CuAg2TeS3I (Cm)

This crystal was derived from Cu3TeS3Cl (R3m) by replacing 66.7% of the Cu by Ag in an ordered pattern, then replacing Cl by I.

Structure relaxed by PBE in the program VASP. Also run on that structure: the hybrid PBEsol0 (PySCF) and mBJ (VASP). Relaxed separately: the machine-learned potential SevenNet-0+D3(BJ).

Computing times, on virtual CPUs of a shared server
Method | k-points | One run
PBE (VASP) | 4×4×4 | not given
mBJ (VASP) | 4×4×4 | not given
PBEsol0 (PySCF) | 3×3×2 | 1.7 h on 1 CPU
SevenNet-0+D3(BJ) | n/a | under 1 s on 1 CPU
One run is the wall time to compute the 8-atom cell from scratch, at fixed geometry with those k-points, plus any analysis of its bands, orbitals and charges, which differs between methods.

Spin-orbit coupling is left out of the properties listed below, though the crystal holds I and Te. The formation energy's elemental references include the I2 molecule and the S8 molecule.

Property | Method and value
Band gap (eV) | PBE gives 0.73, PBEsol0 gives 2.04, mBJ gives 1.32
Formation energy (eV/atom) | PBE gives −0.104, SevenNet-0+D3(BJ) gives −0.185
Volume per atom (Å³) | PBE gives 25.37, SevenNet-0+D3(BJ) gives 23.44
Bulk modulus (GPa) | SevenNet-0+D3(BJ) gives 37
Harmonic-mean electron mass (m_e) | PBE gives 0.253
Harmonic-mean hole mass (m_e) | PBE gives 0.82, mBJ gives 0.94
Highest TO phonon at Γ (cm⁻¹) | PBE gives 314, SevenNet-0+D3(BJ) gives 317

In PBE the valence edge is mainly Cu d and S p.

At 0 K, PBE finds no imaginary vibration at the zone centre.

data_CuAg2TeS3I
_symmetry_space_group_name_H-M 'Cm'
_symmetry_Int_Tables_number 8
_cell_length_a 8.989
_cell_length_b 7.621
_cell_length_c 5.944
_cell_angle_alpha 90
_cell_angle_beta 94.62
_cell_angle_gamma 90
loop_
_atom_site_label
_atom_site_fract_x
_atom_site_fract_y
_atom_site_fract_z
S1 0.0264 0 0.4182
S2 0.2785 0.2602 0.9962
I1 0.4078 0 0.5495
Ag1 0.0258 0.1944 0.7889
Cu1 0.2177 0 0.1661
Te1 0.7668 0 0.2686

Te has 3 S at 2.43 to 2.45 Å.